Relaxed structures: YSc5N6

In YSc5N6, one Sc atom in 10 (site 1 of 3) was replaced by Al, Ga or In. All runs used one cell of 24 atoms, in which the atoms and the lattice relaxed.

Al substituting for Sc (site 1 of 3) in YSc5N6 (P2/m), 1 in 10, relaxed in PBEsol (VASP):
24
Lattice="0 -6.3829 0 5.5339 -3.1914 -0.0014 -0.002 3.1914 7.8093" pbc="T T T"
Sc 2.767 -7.975 0.005
Y 0.011 -6.383 0.005
Sc 2.767 -4.79 0.005
Y 0 -3.191 0.035
N 3.648 -3.191 1.34
N 3.6 -6.383 1.376
N 0.993 -4.826 1.409
N 0.993 -1.557 1.409
Al 1.864 -6.383 2.575
Sc 4.593 -4.785 2.646
Sc 1.857 -3.191 2.628
Sc 4.593 -1.598 2.646
N 5.53 -6.383 3.901
N 2.747 -4.824 3.874
N 2.747 -1.559 3.874
N 0.031 0 3.876
Sc 0.938 -4.802 5.149
Sc 0.938 -1.581 5.149
Sc 3.666 -6.383 5.17
Sc 3.677 -3.191 5.183
N 4.562 -4.776 6.44
N 4.562 -1.607 6.44
N 1.892 -3.191 6.462
N 1.877 0 6.479

Ga substituting for Sc (site 1 of 3) in YSc5N6 (P2/m), 1 in 10, relaxed in PBEsol (VASP):
24
Lattice="0 -6.4029 0 5.5517 -3.2015 -0.0035 -0.0049 3.2015 7.8305" pbc="T T T"
Y 0.012 -6.403 0.006
Y 0.002 -3.201 0.021
N 3.66 -3.201 1.349
N 3.646 -6.403 1.352
N 0.98 -4.808 1.391
N 0.98 -1.595 1.391
Ga 1.872 -6.403 2.556
Sc 1.862 -3.201 2.633
Sc 4.602 -4.799 2.654
Sc 4.602 -1.604 2.654
N 5.546 -6.403 3.91
N 2.772 -4.804 3.914
N 5.537 -3.201 3.918
N 2.772 -1.599 3.914
Sc 3.678 -6.403 5.186
Sc 0.939 -4.817 5.16
Sc 3.686 -3.201 5.2
Sc 0.939 -1.586 5.16
N 4.572 -4.8 6.463
N 1.893 -3.201 6.495
N 4.572 -1.602 6.463
N 1.884 0 6.486
Sc 2.776 -4.801 7.824
Sc 2.776 -1.602 7.824

In substituting for Sc (site 1 of 3) in YSc5N6 (P2/m), 1 in 10, relaxed in PBEsol (VASP):
24
Lattice="0 -6.4507 0 5.587 -3.2254 -0.0019 -0.0027 3.2254 7.888" pbc="T T T"
Y 0.007 -6.451 0.007
N 3.729 -6.451 1.314
N 0.955 -4.789 1.356
N 3.685 -3.225 1.366
N 0.955 -1.662 1.356
Sc 1.868 -3.225 2.638
In 1.867 0 2.639
Sc 4.632 -4.843 2.666
Sc 4.632 -1.608 2.666
N 5.584 -6.451 3.936
N 2.812 -4.795 3.982
N 5.536 -3.225 3.988
N 2.812 -1.655 3.982
Sc 0.943 -4.84 5.215
Sc 3.71 -3.225 5.237
Sc 0.943 -1.611 5.215
Sc 3.715 0 5.247
N 4.604 -4.855 6.51
N 4.604 -1.596 6.51
N 1.907 0 6.514
N 1.903 -3.225 6.561
Sc 2.8 -4.838 7.87
Sc 2.8 -1.613 7.87
Y 0.001 0 7.876
